Computed properties of MgCdPt2In2 (P-4m2)

MgCdPt2In2 was modelled from MgPtIn (F-43m) by replacing 50% of the Mg by Cd in an ordered pattern.

r2SCAN: meta-GGA DFT (our DFT code), gave the structure
HSE06: hybrid DFT (our DFT code), relaxed for itself
PBEsol: plane-wave DFT (our DFT code), relaxed for itself
PET-OMAD-S: machine-learned potential, relaxed for itself

Computing times, on virtual CPUs of a shared Intel Xeon server
Method | k-points | One run
r2SCAN (our DFT code) | 8×8×6 | 4.6 min on 1 CPU
PBEsol (our DFT code) | 8×8×6 | 2 min on 1 CPU
rMS-RPBEl (VASP) | 8×8×6 | not given
r2SCAN+SOC (our DFT code) | 8×8×6 | 6 min on 2 CPUs
HSEsol (our DFT code) | 7×7×5 | 3.2 min on 4 CPUs
HSE06 (our DFT code) | 7×7×5 | 3.2 min on 6 CPUs
PET-OMAD-S | n/a | 1.3 s on 1 CPU
One run is the wall time to compute the 6-atom cell from scratch, at fixed geometry with those k-points, plus any analysis of its bands, orbitals and charges, which differs between methods.

HSE06 tends to make a metal's bands too wide and its moments too large, so a GGA is often nearer to measurement. The density of states is a broadened average over interpolated bands, and can be 20% or more from the value at the Fermi level itself. The k-mesh alone can make changes of about 3% in the density of states, so its trend here is hardly resolved.

The crystal is tetragonal (P-4m2). Its primitive cell in POSCAR format:
MgCdPt2In2
1.0
-4.5038 0 0
0 -4.5038 0
0 0 6.3235
Cd Mg In Pt
1 1 2 2
Direct
0 0 0
0.5 0.5 0.5
0 0 0.5
0.5 0.5 0
0 0.5 0.7441
0.5 0 0.2559

Property | r2SCAN | HSE06 | PBEsol | PET-OMAD-S
Formation energy (eV/atom) | −0.575 | −0.578 | −0.458 | −0.451
Volume per atom (Å³) | 21.38 | 21.52 | 21.05 | 21.14
Bulk modulus (GPa) | n/a | 92 | 98 | 91
Density of states at E_F (states/eV per atom) | 0.40 | 0.41 | 0.41 | n/a
Shear modulus (GPa) | n/a | n/a | 23 | 20
Debye temperature from elasticity (K) | n/a | n/a | 184 | 173
Highest phonon at Γ (cm⁻¹) | 243 | 240 | 244 | 235

It has no band gap in r2SCAN. It has none in HSEsol or HSE06 either.

At 0 K, r2SCAN finds no imaginary vibration at the zone centre.